Relaxed structures: ScAuIn5

One point defect at a time was put into ScAuIn5: In vacancy (12-fold site); Sc-on-In antisite (12-fold site); In-on-Au antisite. The perfect cell has 28 atoms. Its lattice was held, and the atoms relaxed.

ScAuIn5 (P4/mmm), relaxed in PBEsol:
{"group": "P4/mmm", "cell": {"a": 4.689, "c": 7.285}, "sites": [["Au", "1b", 0, 0, 0.5], ["In", "1c", 0.5, 0.5, 0], ["In", "4i", 0, 0.5, 0.2823], ["Sc", "1a", 0, 0, 0]]}

A neutral In vacancy (12-fold site) in ScAuIn5 (P4/mmm), 28-atom cell, relaxed in r2SCAN:
{"group": "I4/mmm", "cell": {"a": 9.453, "c": 14.669}, "sites": [["Au", "8f", 0.25, 0.25, 0.25], ["In", "2b", 0, 0, 0.5], ["In", "4c", 0, 0.5, 0], ["In", "16n", 0, 0.2285, 0.1279], ["In", "16n", 0, 0.2565, 0.3515], ["Sc", "8h", 0.2333, 0.2333, 0.5]]}

A neutral In vacancy (12-fold site) in ScAuIn5 (P4/mmm), 28-atom cell, relaxed in PBEsol:
{"group": "I4/mmm", "cell": {"a": 9.377, "c": 14.571}, "sites": [["Au", "8f", 0.25, 0.25, 0.25], ["In", "2a", 0, 0, 0], ["In", "4c", 0, 0.5, 0], ["In", "16n", 0, 0.2287, 0.3725], ["In", "16n", 0, 0.2565, 0.1479], ["Sc", "8h", 0.2334, 0.2334, 0]]}

A neutral Sc-on-In antisite (12-fold site) in ScAuIn5 (P4/mmm), 28-atom cell, relaxed in r2SCAN:
{"group": "I4/mmm", "cell": {"a": 9.453, "c": 14.669}, "sites": [["Au", "8f", 0.25, 0.25, 0.25], ["In", "2b", 0, 0, 0.5], ["In", "4c", 0, 0.5, 0], ["In", "16n", 0, 0.2374, 0.1358], ["In", "16n", 0, 0.2572, 0.3538], ["Sc", "2a", 0, 0, 0], ["Sc", "8h", 0.2358, 0.2358, 0.5]]}

A neutral Sc-on-In antisite (12-fold site) in ScAuIn5 (P4/mmm), 28-atom cell, relaxed in PBEsol:
{"group": "I4/mmm", "cell": {"a": 9.377, "c": 14.571}, "sites": [["Au", "8f", 0.25, 0.25, 0.25], ["In", "2a", 0, 0, 0], ["In", "4c", 0, 0.5, 0], ["In", "16n", 0, 0.2377, 0.3645], ["In", "16n", 0, 0.2571, 0.1457], ["Sc", "2b", 0, 0, 0.5], ["Sc", "8h", 0.2364, 0.2364, 0]]}

A neutral In-on-Au antisite in ScAuIn5 (P4/mmm), 28-atom cell, relaxed in r2SCAN:
{"group": "I4/mmm", "cell": {"a": 9.453, "c": 14.669}, "sites": [["Au", "2b", 0, 0, 0.5], ["Au", "4c", 0, 0.5, 0], ["In", "2a", 0, 0, 0], ["In", "8f", 0.25, 0.25, 0.25], ["In", "16n", 0, 0.2484, 0.3909], ["In", "16n", 0, 0.2581, 0.1108], ["Sc", "4d", 0, 0.5, 0.25], ["Sc", "4e", 0, 0, 0.2432]]}

A neutral In-on-Au antisite in ScAuIn5 (P4/mmm), 28-atom cell, relaxed in PBEsol:
{"group": "I4/mmm", "cell": {"a": 9.377, "c": 14.571}, "sites": [["Au", "2b", 0, 0, 0.5], ["Au", "4c", 0, 0.5, 0], ["In", "2a", 0, 0, 0], ["In", "8f", 0.25, 0.25, 0.25], ["In", "16n", 0, 0.2488, 0.3907], ["In", "16n", 0, 0.2574, 0.1114], ["Sc", "4d", 0, 0.5, 0.25], ["Sc", "4e", 0, 0, 0.2456]]}
